Relaxed structures: NiWO4

One point defect at a time was put into NiWO4: Ni vacancy; W-on-Ni antisite. The perfect cell has 24 atoms. Its lattice was held, and the atoms relaxed.

A neutral Ni vacancy in NiWO4 (P2/c), 24-atom cell, spin-polarized, not the ground state, relaxed in r2SCAN:
23
Lattice="-4.5709 0 -4.9018 4.5957 0 -4.9037 4.5833 -5.6607 -0.0009" pbc="T T T"
W 4.605 -4.652 -8.581
Ni 2.321 -1.987 -8.604
O 3.392 -3.512 -7.802
O -1.047 -0.68 -7.711
O 5.525 -5.134 -7.066
O 1.244 -2.171 -6.901
Ni 2.307 -3.718 -6.129
W 0.023 -1.031 -6.127
O 3.371 -2.171 -5.357
O 3.618 -5.015 -5.277
O -1.16 -2.037 -5.279
O 8.255 -5.134 -5.194
O 1.06 -0.629 -4.56
O 1.223 -3.512 -4.455
O -3.505 -0.68 -4.545
O 5.783 -3.448 -4.329
W 4.593 -4.578 -3.678
Ni 2.293 -1.987 -3.653
O 3.402 -3.448 -3.027
O -1.041 -0.629 -2.794
O 5.567 -5.015 -2.079
O 1.178 -2.037 -2.075
W -0.005 -1.031 -1.227

A neutral Ni vacancy in NiWO4 (P2/c), 24-atom cell, spin-polarized, not the ground state, relaxed in PBEsol:
23
Lattice="-4.5192 0 -4.8931 4.5418 0 -4.8932 4.5305 -5.6236 0" pbc="T T T"
W 4.55 -4.643 -8.563
Ni 2.299 -1.984 -8.573
O 3.345 -3.488 -7.766
O -1.048 -0.679 -7.706
O 5.48 -5.1 -7.04
O 1.241 -2.168 -6.893
Ni 2.279 -3.676 -6.116
W 0.016 -1.013 -6.117
O 3.563 -4.972 -5.282
O 3.318 -2.168 -5.34
O 8.14 -5.1 -5.193
O -1.156 -2.025 -5.245
O 1.213 -3.488 -4.467
O -3.455 -0.679 -4.527
O 1.063 -0.622 -4.538
O 5.734 -3.415 -4.31
W 4.539 -4.562 -3.67
Ni 2.259 -1.984 -3.66
O 3.343 -3.415 -3.03
O -1.046 -0.622 -2.802
O 5.515 -4.972 -2.058
O 1.173 -2.025 -2.095
W 0.001 -1.013 -1.223

A neutral Ni vacancy in NiWO4 (P2/c), 24-atom cell, spin-polarized, not the ground state, relaxed in r2SCAN+rVV10:
23
Lattice="-4.5442 0 -4.8842 4.5778 0 -4.8943 4.561 -5.6432 -0.0051" pbc="T T T"
W 4.59 -4.635 -8.561
Ni 2.319 -1.982 -8.585
O 3.378 -3.487 -7.787
O -1.046 -0.673 -7.694
O 5.509 -5.11 -7.045
O 1.24 -2.169 -6.883
Ni 2.301 -3.708 -6.114
W 0.029 -1.031 -6.11
O 3.598 -5.004 -5.265
O 3.363 -2.169 -5.345
O -1.148 -2.048 -5.273
O 8.216 -5.11 -5.193
O -3.473 -0.673 -4.524
O 1.068 -0.63 -4.54
O 1.225 -3.487 -4.441
O 5.76 -3.432 -4.332
W 4.574 -4.564 -3.672
Ni 2.284 -1.982 -3.643
O 3.387 -3.432 -3.012
O -1.043 -0.63 -2.794
O 5.549 -5.004 -2.079
O 1.173 -2.048 -2.061
W -0.003 -1.031 -1.224

A neutral W-on-Ni antisite in NiWO4 (P2/c), 24-atom cell, spin-polarized, not the ground state, relaxed in r2SCAN:
24
Lattice="-4.5709 0 -4.9018 4.5957 0 -4.9037 4.5833 -5.6607 -0.0009" pbc="T T T"
W 4.605 -4.654 -8.581
Ni 2.306 -1.941 -8.528
O 3.416 -3.529 -7.82
O -0.98 -0.615 -7.697
O 5.657 -5.043 -6.99
O 1.197 -2.14 -6.873
Ni 2.307 -3.711 -6.129
W 0.02 -0.99 -6.133
O 3.417 -2.14 -5.385
O 3.583 -5.048 -5.264
O 8.124 -5.043 -5.269
O -1.171 -2.152 -5.349
O -3.573 -0.615 -4.559
O 1.04 -0.602 -4.553
O 5.788 -3.536 -4.451
O 1.198 -3.529 -4.437
W 4.593 -4.712 -3.678
Ni 2.309 -1.941 -3.729
O 3.397 -3.536 -2.905
O -1.021 -0.602 -2.801
O 5.602 -5.048 -2.092
O 1.19 -2.152 -2.006
W 2.295 -3.659 -1.226
W -0.001 -0.99 -1.221

A neutral W-on-Ni antisite in NiWO4 (P2/c), 24-atom cell, spin-polarized, not the ground state, relaxed in PBEsol (doubtful):
24
Lattice="-4.5192 0 -4.8931 4.5418 0 -4.8932 4.5305 -5.6236 0" pbc="T T T"
W 4.55 -4.65 -8.563
Ni 2.257 -1.967 -8.532
O 3.37 -3.513 -7.795
O -0.989 -0.624 -7.721
O 5.647 -4.95 -6.925
O 1.188 -2.105 -6.878
Ni 2.279 -3.646 -6.116
W 0.044 -0.914 -6.14
O -1.155 -2.143 -5.364
O 3.371 -2.105 -5.355
O 3.509 -4.994 -5.276
O 7.972 -4.95 -5.308
O 5.731 -3.565 -4.507
O -3.514 -0.624 -4.512
O 1.056 -0.647 -4.513
O 1.188 -3.513 -4.437
W 4.539 -4.789 -3.67
Ni 2.301 -1.967 -3.701
O 3.347 -3.565 -2.833
O -1.039 -0.647 -2.827
O 5.569 -4.994 -2.064
O 1.172 -2.143 -1.976
W 2.268 -3.553 -1.223
W -0.027 -0.914 -1.2

A neutral W-on-Ni antisite in NiWO4 (P2/c), 24-atom cell, spin-polarized, not the ground state, relaxed in r2SCAN+rVV10:
24
Lattice="-4.5442 0 -4.8842 4.5778 0 -4.8943 4.561 -5.6432 -0.0051" pbc="T T T"
W 4.59 -4.638 -8.561
Ni 2.3 -1.932 -8.503
O 3.405 -3.512 -7.798
O -0.977 -0.613 -7.678
O 5.642 -5.035 -6.976
O 1.195 -2.142 -6.856
Ni 2.301 -3.699 -6.114
W 0.022 -0.987 -6.115
O 3.408 -2.142 -5.372
O 3.565 -5.035 -5.257
O 8.082 -5.035 -5.262
O -1.163 -2.146 -5.323
O -3.543 -0.613 -4.54
O 1.048 -0.597 -4.539
O 1.198 -3.512 -4.43
O 5.761 -3.518 -4.448
W 4.574 -4.696 -3.672
Ni 2.303 -1.932 -3.725
O 3.386 -3.518 -2.896
O -1.023 -0.597 -2.795
O 5.582 -5.035 -2.087
O 1.188 -2.146 -2.011
W 2.285 -3.649 -1.225
W 0.003 -0.987 -1.219
